Relaxed structures: MgZnO2

In MgZnO2, one Zn atom in 8 was replaced by Al, Mn or In. All runs used one cell of 32 atoms, in which the atoms and the lattice relaxed.

MgZnO2 (Pmma), relaxed in PBE+D3(BJ) (VASP):
{"group": "Pmma", "cell": {"a": 4.316, "b": 3.489, "c": 6.006}, "sites": [["Mg", "2f", 0.25, 0.5, 0.3294], ["O", "2e", 0.25, 0, 0.1693], ["O", "2f", 0.25, 0.5, 0.663], ["Zn", "2e", 0.25, 0, 0.8338]]}

Al substituting for Zn in MgZnO2 (Pmma), 1 in 8, relaxed in PBE+D3(BJ) (VASP):
{"group": "Fmm2", "cell": {"a": 8.632, "b": 13.997, "c": 11.972}, "sites": [["Al", "4a", 0, 0, 0.4594], ["Mg", "8c", 0, 0.1235, 0.2123], ["Mg", "8c", 0, 0.1247, 0.7087], ["Mg", "16e", 0.247, 0.1247, 0.0397], ["O", "4a", 0, 0, 0.3046], ["O", "4a", 0, 0, 0.7923], ["O", "8b", 0.25, 0.25, 0.462], ["O", "8c", 0, 0.1144, 0.5378], ["O", "8c", 0, 0.1217, 0.0427], ["O", "8c", 0, 0.25, 0.7882], ["O", "8d", 0.2259, 0, 0.4603], ["O", "16e", 0.2498, 0.1239, 0.206], ["Zn", "4a", 0, 0, 0.9574], ["Zn", "8b", 0.25, 0.25, 0.2912], ["Zn", "8c", 0, 0.2493, 0.4573], ["Zn", "8d", 0.2469, 0, 0.7914]]}

Mn substituting for Zn in MgZnO2 (Pmma), 1 in 8, spin-polarized, relaxed in PBE+D3(BJ) (VASP):
{"group": "Fmm2", "cell": {"a": 8.634, "b": 14.002, "c": 12.045}, "sites": [["Mg", "8c", 0, 0.1255, 0.711], ["Mg", "8c", 0, 0.1255, 0.2094], ["Mg", "16e", 0.2494, 0.1256, 0.0403], ["Mn", "4a", 0, 0, 0.4573], ["O", "4a", 0, 0, 0.2859], ["O", "4a", 0, 0, 0.7904], ["O", "8b", 0.25, 0.25, 0.4596], ["O", "8c", 0, 0.1249, 0.0431], ["O", "8c", 0, 0.1271, 0.545], ["O", "8c", 0, 0.2497, 0.2907], ["O", "8d", 0.2491, 0, 0.46], ["O", "16e", 0.25, 0.1252, 0.7068], ["Zn", "4a", 0, 0, 0.9581], ["Zn", "8b", 0.25, 0.25, 0.2922], ["Zn", "8c", 0, 0.2497, 0.9581], ["Zn", "8d", 0.2499, 0, 0.791]]}

In substituting for Zn in MgZnO2 (Pmma), 1 in 8, relaxed in PBE+D3(BJ) (VASP):
{"group": "Fmm2", "cell": {"a": 8.737, "b": 14.101, "c": 12.119}, "sites": [["In", "4a", 0, 0, 0.4572], ["Mg", "8c", 0, 0.1267, 0.7125], ["Mg", "8c", 0, 0.1268, 0.2091], ["Mg", "16e", 0.2441, 0.1275, 0.0416], ["O", "4a", 0, 0, 0.2823], ["O", "4a", 0, 0, 0.7898], ["O", "8b", 0.25, 0.25, 0.4599], ["O", "8c", 0, 0.1249, 0.0431], ["O", "8c", 0, 0.1299, 0.547], ["O", "8c", 0, 0.2494, 0.2908], ["O", "8d", 0.2485, 0, 0.9606], ["O", "16e", 0.2499, 0.1258, 0.2069], ["Zn", "4a", 0, 0, 0.958], ["Zn", "8b", 0.25, 0.25, 0.2929], ["Zn", "8c", 0, 0.2487, 0.9565], ["Zn", "8d", 0.2448, 0, 0.7869]]}
